Relaxed structures: Zr3Si3N8

One point defect at a time was put into Zr3Si3N8: N vacancy (next to 3 Si); Cu interstitial. The perfect cell has 28 atoms. Its lattice was held, and the atoms relaxed.

A neutral N vacancy (next to 3 Si) in Zr3Si3N8 (R3), 28-atom cell, spin-polarized, relaxed in PBEsol (Quantum ESPRESSO):
{"group": "R3", "cell": {"a": 9.185, "c": 13.398}, "sites": [["N", "3a", 0, 0, 0.0229], ["N", "3a", 0, 0, 0.5117], ["N", "3a", 0, 0, 0.7115], ["N", "9b", 0.0233, 0.5777, 0.9818], ["N", "9b", 0.0275, 0.5814, 0.4816], ["N", "9b", 0.1363, 0.3465, 0.6117], ["N", "9b", 0.1386, 0.3493, 0.1106], ["Si", "9b", 0.0575, 0.8405, 0.6947], ["Si", "9b", 0.0576, 0.838, 0.1942], ["Zr", "9b", 0.0943, 0.5497, 0.1353], ["Zr", "9b", 0.0952, 0.5487, 0.637]]}

A neutral Cu interstitial in Zr3Si3N8 (R3), 28-atom cell, relaxed in PBEsol (Quantum ESPRESSO):
29
Lattice="0 -5.3027 -4.4659 4.5923 -2.6514 4.4659 -4.5923 -2.6514 4.4659" pbc="T T T"
N 0.022 -5.318 -4.302
N 0.025 -5.316 -1.688
Zr -2.921 -7.031 -0.376
Zr 2.977 -7.013 -0.38
Zr 0.016 -1.912 -0.377
N -0.619 -7.766 -0.228
N 2.47 -4.645 -0.228
N -1.779 -3.534 -0.229
Cu 0.015 -5.331 0.184
N 2.127 -7.014 1.539
N -2.506 -6.283 1.541
N 0.442 -2.653 1.54
Zr 0.129 -7.329 1.864
Zr -1.764 -4.398 1.86
Zr 1.708 -4.235 1.858
N -1.745 -8.864 2.01
N 3.98 -5.072 2.012
N -2.166 -2.008 2.01
N 0.02 -5.324 2.096
Si -2.782 -7.541 2.611
Si 3.357 -6.633 2.61
Si -0.502 -1.773 2.608
N 0.422 -8.039 3.8
N -2.531 -4.297 3.798
N 2.178 -3.612 3.795
Si -0.455 -7.044 4.859
Si 1.76 -4.867 4.856
Si -1.232 -4.036 4.858
N 0.024 -5.316 4.995
